Relaxed structures: Sn4Zn2S3Se3

In Sn4Zn2S3Se3 at 6 GPa, every Zn atom was replaced by Mg or Cd. Each began in the structure of Sn4Zn2S3Se3, and the atoms and the lattice relaxed at 6 GPa within its symmetry.

Sn4Mg2S3Se3 (C2/m), at 6 GPa, relaxed in r2SCAN (VASP):
{"group": "C2/m", "cell": {"a": 20.758, "b": 3.932, "c": 6.825, "beta": 109.14}, "sites": [["Mg", "4i", 0.247, 0, 0.7247], ["S", "2b", 0, 0.5, 0], ["S", "4i", 0.1777, 0.5, 0.5086], ["Se", "2c", 0, 0, 0.5], ["Se", "4i", 0.1812, 0, 0.0164], ["Sn", "4i", 0.0867, 0, 0.2483], ["Sn", "4i", 0.0892, 0.5, 0.7601]]}

Sn4Mg2S3Se3 (C2/m), at 6 GPa, relaxed in PBEsol (VASP):
{"group": "C2/m", "cell": {"a": 20.502, "b": 3.911, "c": 6.784, "beta": 109.28}, "sites": [["Mg", "4i", 0.2466, 0, 0.723], ["S", "2b", 0, 0.5, 0], ["S", "4i", 0.1766, 0.5, 0.5072], ["Se", "2c", 0, 0, 0.5], ["Se", "4i", 0.1818, 0, 0.0169], ["Sn", "4i", 0.0866, 0, 0.2472], ["Sn", "4i", 0.0891, 0.5, 0.761]]}

Sn4Cd2S3Se3 (C2/m), at 6 GPa, relaxed in r2SCAN (VASP):
{"group": "C2/m", "cell": {"a": 20.558, "b": 4.024, "c": 6.979, "beta": 109.81}, "sites": [["Cd", "4i", 0.2463, 0, 0.7285], ["S", "2b", 0, 0.5, 0], ["S", "4i", 0.1713, 0.5, 0.5014], ["Se", "2c", 0, 0, 0.5], ["Se", "4i", 0.1761, 0, 0.0123], ["Sn", "4i", 0.0851, 0, 0.2474], ["Sn", "4i", 0.0874, 0.5, 0.7579]]}

Sn4Cd2S3Se3 (C2/m), at 6 GPa, relaxed in PBEsol (VASP):
{"group": "C2/m", "cell": {"a": 20.223, "b": 3.999, "c": 6.931, "beta": 110.01}, "sites": [["Cd", "4i", 0.2457, 0, 0.7264], ["S", "2b", 0, 0.5, 0], ["S", "4i", 0.1709, 0.5, 0.5005], ["Se", "2c", 0, 0, 0.5], ["Se", "4i", 0.1771, 0, 0.0137], ["Sn", "4i", 0.0849, 0, 0.2464], ["Sn", "4i", 0.0876, 0.5, 0.7587]]}
